Crystal record: K2SrPbGe2O7 (P3)

This crystal was derived from K2Pb2Ge2O7 (P-3) by replacing 50% of the Pb by Sr in an ordered pattern.

The geometry is from r2SCAN (VASP, 520 eV cutoff) under symmetry constraints. Values from the hybrid HSE06 (VASP) and PBEsol (VASP) follow a separate relaxation.

Computing times, on virtual CPUs of a shared Intel Xeon server
Method | k-points | One run
r2SCAN (VASP) | 5×5×3 | not given
PBEsol (VASP) | 5×5×3 | not given
rSCAN (GPAW) | 5×5×3 | 11 min on 8 CPUs
r2SCAN50 (VASP) | 3×3×2 | not given
HSE06 (VASP) | 3×3×2 | not given
One run is the wall time to compute the 13-atom cell from scratch, at fixed geometry with those k-points, plus any analysis of its bands, orbitals and charges, which differs between methods. Semilocal runs correct the energies, forces and stresses of HSE06 (VASP) for a coarse k-mesh, and a single run's time leaves them out.

A machine-learned potential finds that this structure, once disturbed, distorts and gains at least 28 meV per atom. Spin-orbit coupling is left out of the properties listed below, though the crystal holds Pb. The HSE06 k-mesh is coarse, which can put its gap about 0.05 eV off.

The crystal is trigonal (P3). Its primitive cell in extended XYZ format, in Å:
13
Lattice="5.7924 0 0 -2.8962 5.0164 0 0 0 8.078" pbc="T T T"
O 0 0 8.047
O -0.543 1.594 5.783
O 3.436 3.414 2.243
O 1.787 3.749 5.783
O 1.118 1.269 2.243
O -1.244 4.689 5.783
O 4.135 0.334 2.243
K 0 3.344 3.709
K 2.896 1.672 4.595
Ge 0 0 1.741
Ge 0 0 6.19
Sr 0 3.344 7.211
Pb 2.896 1.672 0.975

At 0 K, r2SCAN finds a vibration that is very soft or unstable.

Property | Method and value
Band gap (eV) | r2SCAN gives 3.75, HSE06 gives 4.87, PBEsol gives 3.37
Formation energy (eV/atom) | r2SCAN gives −1.989, HSE06 gives −1.870, PBEsol gives −1.868
Volume per atom (Å³) | r2SCAN gives 18.06, HSE06 gives 18.44, PBEsol gives 17.98
Harmonic-mean electron mass (m_e) | r2SCAN gives 3.313
Long-wavelength refractive index | PBEsol gives 1.83

In r2SCAN the valence edge is mainly O p. r2SCAN50 typically makes a semiconductor's gap 2.2 eV too wide. The hybrid r2SCAN50 in the program VASP disagrees on the band gap, giving 7.62 eV. mBEEF in the program VASP has no result, as its relaxation didn't settle in 14 steps.